Mg2CdHgSe4 (Pm)

This crystal was built from MgCdTe2 (Amm2) by replacing 50% of the Cd by Hg in an ordered pattern, then replacing Te by Se.

How was it computed?
Our DFT code relaxed the cell in PBEsol, with our DFT code's soft PAW datasets, plane waves to 420 eV, Gaussian smearing of 0.02 eV. A copy was also relaxed with the hybrid HSE06 (our DFT code) and the machine-learned potential SevenNet-0.

Computing times, on virtual CPUs of a shared Intel Xeon server
Method | k-points | One run
PBEsol (our DFT code) | 6×4×4 | 4.1 min on 1 CPU
MN15-L (VASP) | 6×4×4 | not given
r2SCAN (VASP) | 6×4×4 | not given
DD-r2SCANH (VASP) | 3×2×2 | not given
HSE06 (our DFT code) | 4×3×3 | 3.6 min on 2 CPUs
SevenNet-0 | n/a | 1 s on 1 CPU
One run is the wall time to compute the 8-atom cell from scratch, at fixed geometry with those k-points, plus any analysis of its bands, orbitals and charges, which differs between methods. One run of DD-r2SCANH (VASP) leaves out the run for its permittivity. Semilocal runs correct the energies, forces and stresses of HSE06 (our DFT code) for a coarse k-mesh, and a single run's time leaves them out.

Spin-orbit coupling is left out of the properties listed below, though the crystal holds Hg. The HSE06 k-mesh is coarse, which can put its gap about 0.05 eV off.

Where are the atoms?
Monoclinic, Pm (No. 6), with a = 7.287 Å, b = 4.395 Å, c = 7.324 Å, β = 106.6°
Mg 1a (0.015, 0, 0.995), 1a (0.732, 0, 0.259)
Hg 1b (0.245, 1/2, 0.268)
Cd 1b (0.735, 1/2, 0.750)
Se 1b (0.621, 1/2, 0.378), 1b (0.126, 1/2, 0.870), 1a (0.632, 0, 0.894), 1a (0.102, 0, 0.378)

What is known of its stability?
At 0 K, PBEsol finds no imaginary vibration at the zone centre.

What does the calculation predict?
Property | Method and value
Band gap (eV) | PBEsol gives 0.86, HSE06 gives 1.75
Formation energy (eV/atom) | PBEsol gives −0.709, HSE06 gives −0.880, SevenNet-0 gives −0.741
Volume per atom (Å³) | PBEsol gives 28.10, HSE06 gives 29.23, SevenNet-0 gives 30.01
Bulk modulus (GPa) | SevenNet-0 gives 22

In PBEsol the gap is direct; the valence edge is mainly Se p. The hybrid DD-r2SCANH in the program VASP disagrees on the band gap, giving 2.29 eV. Local-orbital PBEsol+D3(BJ) in the program SIESTA has no result, as its cell changes shape by over a third as it relaxes.